Relaxed structures: Hg2SSe

Biaxial strain was applied to Hg2SSe in the (0001) plane. Positive strain is tensile. The atoms and the rest of the lattice relaxed, so that the only stress is the imposed one.

Hg2SSe (P3m1), -1% biaxial strain in the (0001) plane, relaxed in PBE (VASP):
{"group": "P3m1", "cell": {"a": 4.293, "c": 7.162}, "sites": [["Hg", "1a", 0, 0, 0.0135], ["Hg", "1b", "1/3", "2/3", 0.492], ["S", "1a", 0, 0, 0.3754], ["Se", "1b", "1/3", "2/3", 0.8708]]}

Hg2SSe (P3m1), -2% biaxial strain in the (0001) plane, relaxed in PBE (VASP):
{"group": "P3m1", "cell": {"a": 4.25, "c": 7.221}, "sites": [["Hg", "1a", 0, 0, 0.0159], ["Hg", "1b", "1/3", "2/3", 0.4942], ["S", "1a", 0, 0, 0.3732], ["Se", "1b", "1/3", "2/3", 0.8684]]}

Hg2SSe (P3m1), -3% biaxial strain in the (0001) plane, relaxed in PBE (VASP):
{"group": "P3m1", "cell": {"a": 4.206, "c": 7.282}, "sites": [["Hg", "1a", 0, 0, 0.0185], ["Hg", "1b", "1/3", "2/3", 0.4966], ["S", "1a", 0, 0, 0.3707], ["Se", "1b", "1/3", "2/3", 0.8659]]}

Hg2SSe (P3m1), -3% biaxial strain in the (0001) plane, other dimensions held, relaxed in PBE (VASP):
{"group": "P3m1", "cell": {"a": 4.206, "c": 7.104}, "sites": [["Hg", "1a", 0, 0, 0.016], ["Hg", "1b", "1/3", "2/3", 0.4933], ["S", "1a", 0, 0, 0.3742], ["Se", "1b", "1/3", "2/3", 0.8683]]}
